La2Zn3Ga2 (C2/m)

The starting structure is a calculated one from the Alexandria database (agm005556952).

Method
The geometry is from r2SCAN (500 eV cutoff) under symmetry constraints. Values from the hybrid HSE06, PBEsol and the machine-learned potential SevenNet-0 follow a separate relaxation.

Computing times, on virtual CPUs of a shared Intel Xeon server
Method | k-points | One run
r2SCAN | 9×9×6 | 2.1 min on 2 CPUs
PBEsol | 9×9×6 | 2.6 min on 1 CPU
r2SCAN+SOC | 9×9×6 | 7.1 min on 2 CPUs
HSE06 | 7×7×5 | 1.7 min on 6 CPUs
HSE12 | 7×7×5 | 2.2 min on 6 CPUs
SevenNet-0 | n/a | under 1 s on 1 CPU
One run is the wall time to compute the 7-atom cell from scratch, at fixed geometry with those k-points, plus any analysis of its bands, orbitals and charges, which differs between methods.

HSE06 tends to make a metal's bands too wide and its moments too large, so a GGA is often nearer to measurement. The density of states is a broadened average over interpolated bands, and can be 20% or more from the value at the Fermi level itself.

Structure
The crystal is monoclinic (C2/m). Its primitive cell in fractional coordinates:
a, b, c = 5.86, 5.86, 6.692 Å; α, β, γ = 109.97°, 109.97°, 44.85°
Zn 0 0 0
Zn 0.0876 0.0876 0.4109
Zn 0.9124 0.9124 0.5891
Ga 0.3482 0.3482 0.7319
Ga 0.6518 0.6518 0.2681
La 0.3461 0.3461 0.2336
La 0.6539 0.6539 0.7664

Properties
Formation energy (eV/atom): r2SCAN gives −0.504, HSE06 gives −0.514, PBEsol gives −0.460, SevenNet-0 gives −0.493
Volume per atom (Å³): r2SCAN gives 21.52, HSE06 gives 21.97, PBEsol gives 20.69, SevenNet-0 gives 21.83
Bulk modulus (GPa): r2SCAN gives 63, PBEsol gives 66, SevenNet-0 gives 61
Density of states within 0.4 eV of E_F (states/eV per atom): r2SCAN gives 0.55, HSE06 gives 0.46, PBEsol gives 0.61
Shear modulus (GPa): r2SCAN gives 31, PBEsol gives 31, SevenNet-0 gives 16
Debye temperature from elasticity (K): r2SCAN gives 256, PBEsol gives 252, SevenNet-0 gives 188

It has no band gap in r2SCAN, and the states at the Fermi level are mainly La d and Ga p. It has none in HSE06 or HSE12 either.

Stability
At 0 K, SevenNet-0 finds no imaginary vibration in a supercell of 56 atoms.